Relaxed structures: W2N3

In W2N3, one N atom in 24 (3-fold site) was replaced by O, P or S. All runs used one cell of 40 atoms, in which the atoms and the lattice relaxed.

O substituting for N (3-fold site) in W2N3 (P63/mmc), 1 in 24, relaxed in r2SCAN+rVV10:
{"group": "P3m1", "cell": {"a": 5.771, "c": 15.408}, "sites": [["N", "1a", 0, 0, 0.2476], ["N", "1a", 0, 0, 0.4171], ["N", "1c", "2/3", "1/3", 0.5829], ["N", "1c", "2/3", "1/3", 0.7496], ["N", "1c", "2/3", "1/3", 0.9162], ["N", "3d", 0.0033, 0.5016, 0.2499], ["N", "3d", 0.1666, 0.3331, 0.9165], ["N", "3d", "1/6", 0.3333, 0.5829], ["N", "3d", 0.1667, 0.3334, 0.7497], ["N", "3d", 0.5003, 0.0005, 0.0837], ["N", "3d", 0.5005, 0.0009, 0.4176], ["O", "1a", 0, 0, 0.0811], ["W", "1a", 0, 0, 0.6551], ["W", "1a", 0, 0, 0.8442], ["W", "1c", "2/3", "1/3", 0.155], ["W", "1c", "2/3", "1/3", 0.3459], ["W", "3d", 0, 0.5, 0.6551], ["W", "3d", 0, 0.5, 0.8442], ["W", "3d", 0.1666, 0.3333, 0.3451], ["W", "3d", 0.1691, 0.3383, 0.1571]]}

O substituting for N (3-fold site) in W2N3 (P63/mmc), 1 in 24, relaxed in rVV10:
{"group": "P3m1", "cell": {"a": 5.861, "c": 15.496}, "sites": [["N", "1a", 0, 0, 0.2473], ["N", "1a", 0, 0, 0.4181], ["N", "1c", "2/3", "1/3", 0.5819], ["N", "1c", "2/3", "1/3", 0.7496], ["N", "1c", "2/3", "1/3", 0.9173], ["N", "3d", 0.0035, 0.5017, 0.2499], ["N", "3d", 0.1666, 0.3331, 0.9176], ["N", "3d", 0.1667, 0.3333, 0.5819], ["N", "3d", 0.1667, 0.3334, 0.7497], ["N", "3d", 0.5003, 0.0006, 0.0825], ["N", "3d", 0.5005, 0.001, 0.4187], ["O", "1a", 0, 0, 0.0795], ["W", "1a", 0, 0, 0.6541], ["W", "1a", 0, 0, 0.8453], ["W", "1c", "2/3", "1/3", 0.1538], ["W", "1c", "2/3", "1/3", 0.3471], ["W", "3d", 0, 0.5, 0.654], ["W", "3d", 0, 0.5, 0.8453], ["W", "3d", 0.1667, 0.3333, 0.3462], ["W", "3d", 0.1693, 0.3385, 0.1562]]}

P substituting for N (3-fold site) in W2N3 (P63/mmc), 1 in 24, relaxed in r2SCAN+rVV10:
{"group": "P3m1", "cell": {"a": 5.782, "c": 15.551}, "sites": [["N", "1a", 0, 0, 0.2478], ["N", "1a", 0, 0, 0.4172], ["N", "1c", "2/3", "1/3", 0.5832], ["N", "1c", "2/3", "1/3", 0.7488], ["N", "1c", "2/3", "1/3", 0.915], ["N", "3d", 0.0034, 0.5017, 0.4192], ["N", "3d", 0.1624, 0.3248, 0.914], ["N", "3d", 0.1668, 0.3335, 0.5828], ["N", "3d", 0.1684, 0.3369, 0.7484], ["N", "3d", 0.5021, 0.0042, 0.2556], ["N", "3d", 0.5022, 0.0043, 0.0899], ["P", "1a", 0, 0, 0.0461], ["W", "1a", 0, 0, 0.653], ["W", "1a", 0, 0, 0.8358], ["W", "1c", "2/3", "1/3", 0.1601], ["W", "1c", "2/3", "1/3", 0.3484], ["W", "3d", 0.1666, 0.3332, 0.3472], ["W", "3d", 0.1694, 0.3387, 0.1606], ["W", "3d", 0.5, 0, 0.6547], ["W", "3d", 0.5001, 0.0002, 0.8426]]}

P substituting for N (3-fold site) in W2N3 (P63/mmc), 1 in 24, relaxed in rVV10:
{"group": "P3m1", "cell": {"a": 5.874, "c": 15.773}, "sites": [["N", "1a", 0, 0, 0.2493], ["N", "1a", 0, 0, 0.4188], ["N", "1c", "2/3", "1/3", 0.5815], ["N", "1c", "2/3", "1/3", 0.7464], ["N", "1c", "2/3", "1/3", 0.9123], ["N", "3d", 0.0038, 0.5019, 0.4211], ["N", "3d", 0.1636, 0.3273, 0.9113], ["N", "3d", 0.1668, 0.3337, 0.581], ["N", "3d", 0.168, 0.3361, 0.7461], ["N", "3d", 0.5022, 0.0044, 0.0923], ["N", "3d", 0.5022, 0.0044, 0.258], ["P", "1a", 0, 0, 0.0489], ["W", "1a", 0, 0, 0.6505], ["W", "1a", 0, 0, 0.8346], ["W", "1c", "2/3", "1/3", 0.1614], ["W", "1c", "2/3", "1/3", 0.3505], ["W", "3d", 0.1667, 0.3334, 0.3497], ["W", "3d", 0.1692, 0.3384, 0.1628], ["W", "3d", 0.5, 0, 0.8407], ["W", "3d", 0.5001, 0.0002, 0.6524]]}

S substituting for N (3-fold site) in W2N3 (P63/mmc), 1 in 24, relaxed in r2SCAN+rVV10:
{"group": "P3m1", "cell": {"a": 5.785, "c": 15.81}, "sites": [["N", "1a", 0, 0, 0.2527], ["N", "1a", 0, 0, 0.4191], ["N", "1c", "2/3", "1/3", 0.5816], ["N", "1c", "2/3", "1/3", 0.7439], ["N", "1c", "2/3", "1/3", 0.9068], ["N", "3d", 0.0016, 0.5008, 0.4206], ["N", "3d", 0.1659, 0.3319, 0.9063], ["N", "3d", 0.1667, 0.3334, 0.5815], ["N", "3d", 0.1671, 0.3342, 0.7438], ["N", "3d", 0.5005, 0.0011, 0.2586], ["N", "3d", 0.5018, 0.0035, 0.0958], ["S", "1a", 0, 0, 0.0605], ["W", "1a", 0, 0, 0.6512], ["W", "1a", 0, 0, 0.8342], ["W", "1c", "2/3", "1/3", 0.1644], ["W", "1c", "2/3", "1/3", 0.3504], ["W", "3d", 0.1667, 0.3333, 0.3501], ["W", "3d", 0.1703, 0.3405, 0.1669], ["W", "3d", 0.5, 0, 0.8363], ["W", "3d", 0.5, 0.0001, 0.6518]]}

S substituting for N (3-fold site) in W2N3 (P63/mmc), 1 in 24, relaxed in rVV10:
{"group": "P3m1", "cell": {"a": 5.874, "c": 15.892}, "sites": [["N", "1a", 0, 0, 0.252], ["N", "1a", 0, 0, 0.4201], ["N", "1c", "2/3", "1/3", 0.5806], ["N", "1c", "2/3", "1/3", 0.744], ["N", "1c", "2/3", "1/3", 0.9082], ["N", "3d", 0.0017, 0.5009, 0.4218], ["N", "3d", 0.1659, 0.3318, 0.9075], ["N", "3d", 0.1667, 0.3335, 0.5804], ["N", "3d", 0.1672, 0.3343, 0.7439], ["N", "3d", 0.5005, 0.001, 0.2587], ["N", "3d", 0.5018, 0.0035, 0.0946], ["S", "1a", 0, 0, 0.0589], ["W", "1a", 0, 0, 0.65], ["W", "1a", 0, 0, 0.8348], ["W", "1c", "2/3", "1/3", 0.1629], ["W", "1c", "2/3", "1/3", 0.3513], ["W", "3d", 0.0001, 0.5, 0.8376], ["W", "3d", 0.1667, 0.3335, 0.3512], ["W", "3d", 0.1702, 0.3405, 0.1659], ["W", "3d", 0.5001, 0.0001, 0.6508]]}
